Relaxed structures: Zn6STe5

In Zn6STe5, one Zn atom in 18 (site 6 of 6) was replaced by Ga or Cd. All runs used one cell of 36 atoms, in which the atoms and the lattice relaxed.

Ga substituting for Zn (site 6 of 6) in Zn6STe5 (Cm), 1 in 18, relaxed in PBE (VASP):
36
Lattice="-2.7809 0 9.879 -7.9611 -6.4432 -0.0181 7.9611 -6.4432 0.0181" pbc="T T T"
Zn -3.64 -6.449 0.481
Zn 4.321 -4.29 0.499
Ga 4.339 -8.591 0.621
Zn 0.558 -10.737 1.133
Zn 0.558 -6.445 1.133
Zn 0.569 -2.148 1.121
Te -7.648 -6.444 2.634
Te 0.334 -8.591 2.668
Te 0.314 -4.295 2.652
Te -3.293 -10.742 3.181
Te -3.293 -6.44 3.181
Te -3.26 -2.148 3.393
Zn -1.968 -8.591 4.062
Zn 6.024 -6.405 4.128
Zn -1.937 -4.333 4.11
Zn -5.664 -6.443 4.37
Zn 2.297 -4.296 4.389
Zn 2.274 -8.591 4.461
Te -5.917 -8.591 5.906
Te 2.032 -6.426 5.947
Te -5.929 -4.312 5.929
S -1.606 -8.591 6.432
S -9.543 -6.429 6.44
S -1.582 -4.309 6.458
Zn -0.46 -10.74 7.02
Zn -0.46 -6.441 7.02
Zn -0.433 -2.148 7.042
Zn -3.753 -8.591 7.53
Zn 4.22 -6.422 7.531
Zn -3.741 -4.316 7.513
Te -4.017 -2.148 9.044
Te -4.059 -10.735 9.098
Te -4.059 -6.446 9.098
Te -7.885 -4.319 9.644
Te -7.853 -8.591 9.673
Te 0.076 -6.42 9.662

Cd substituting for Zn (site 6 of 6) in Zn6STe5 (Cm), 1 in 18, relaxed in PBE (VASP):
36
Lattice="-2.8011 0 9.8542 -7.9803 -6.4503 -0.0071 7.9803 -6.4503 0.0071" pbc="T T T"
Cd 4.351 -8.6 0.517
Zn -3.647 -6.464 0.489
Zn 4.333 -4.287 0.496
Zn 0.531 -10.762 1.141
Zn 0.531 -6.439 1.141
Zn 0.598 -2.15 1.133
Te 0.313 -8.6 2.655
Te -7.681 -6.459 2.651
Te 0.299 -4.292 2.658
Te -3.307 -10.752 3.186
Te -3.307 -6.449 3.186
Te -3.295 -2.15 3.336
Zn -1.978 -8.6 4.064
Zn 6.015 -6.431 4.095
Zn -1.966 -4.319 4.088
Zn 2.272 -8.6 4.419
Zn -5.684 -6.445 4.368
Zn 2.296 -4.305 4.375
Te -5.932 -8.6 5.898
Te 2.034 -6.441 5.927
Te -5.946 -4.31 5.92
S -1.609 -8.6 6.432
S -9.57 -6.438 6.427
S -1.59 -4.312 6.434
Zn -0.448 -10.761 7.016
Zn -0.448 -6.439 7.016
Zn -0.416 -2.15 7.033
Zn -3.764 -8.6 7.525
Zn 4.234 -6.429 7.509
Zn -3.746 -4.322 7.501
Te -3.957 -2.15 9.011
Te -4.094 -10.751 9.076
Te -4.094 -6.45 9.076
Te 0.015 -6.353 9.648
Te -7.966 -4.398 9.64
Te -7.869 -8.6 9.668
